Crystal record: MoOI4 (I4/m)

This crystal was modelled from WOCl4 (I4) by replacing W by Mo, then replacing Cl by I.

How was it computed?
Structure relaxed by rev-vdW-DF2 in the program VASP. Relaxed separately: r2SCAN+rVV10 (VASP).

Computing times, on virtual CPUs of a shared Intel Xeon server
Method | k-points | One run
rev-vdW-DF2 (VASP) | 10×10×10 | not given
r2SCAN+rVV10 (VASP) | 10×10×10 | not given
HSE06 (VASP) | 6×6×6 | not given
PBEsol+DMFT (w2dynamics) | 10×10×10 | 13 min on 8 CPUs
One run is the wall time to compute the 6-atom cell from scratch, at fixed geometry with those k-points, plus any analysis of its bands, orbitals and charges, which differs between methods. DMFT's k-points and times are for primitive cells, which can have fewer atoms, and one run covers its bands and all the iterations of its loop.

The cell's proportions changed by 24% as it relaxed. The formation energy's elemental references include the I2 molecule. The density of states is a broadened average over interpolated bands, and can be 20% or more from the value at the Fermi level itself.

What does the calculation predict?
Property | Method and value
Formation energy (eV/atom) | rev-vdW-DF2 gives −0.908, r2SCAN+rVV10 gives −0.889
Volume per atom (Å³) | rev-vdW-DF2 gives 30.08, r2SCAN+rVV10 gives 30.55
Density of states within 0.4 eV of E_F (states/eV per atom) | rev-vdW-DF2 gives 0.57, r2SCAN+rVV10 gives 0.50

It has no band gap in rev-vdW-DF2, and the states at the Fermi level are mainly I p and Mo d. Local-orbital LDA in the program SIESTA disagrees on the formation energy, giving −1.296 eV/atom. Dynamical mean-field theory (PBEsol+DMFT in w2dynamics; U = 3.7 eV and J = 0.53 eV on Mo d; a static U of 3 eV on I p and 8 eV on O p) describes the paramagnet at 600 K. Such results depend on U and J, and some true Mott insulators stay metals. The paramagnet is a Fermi liquid. It has a mass enhancement of 1.1 and no large unscreened d moment.

Where are the atoms?
The crystal is tetragonal (I4/m). Its primitive cell in JSON:
{"lattice_angstrom": [[-4.887, 4.887, 1.8894], [4.887, -4.887, 1.8894], [4.887, 4.887, -1.8894]], "species": ["O", "I", "I", "I", "I", "Mo"], "fractional": [[0.5601, 0.5601, 0.0], [0.1377, 0.7925, 0.81], [0.3277, 0.1377, 0.3451], [0.9825, 0.3277, 0.19], [0.7925, 0.9825, 0.6549], [0.0601, 0.0601, 0.0]]}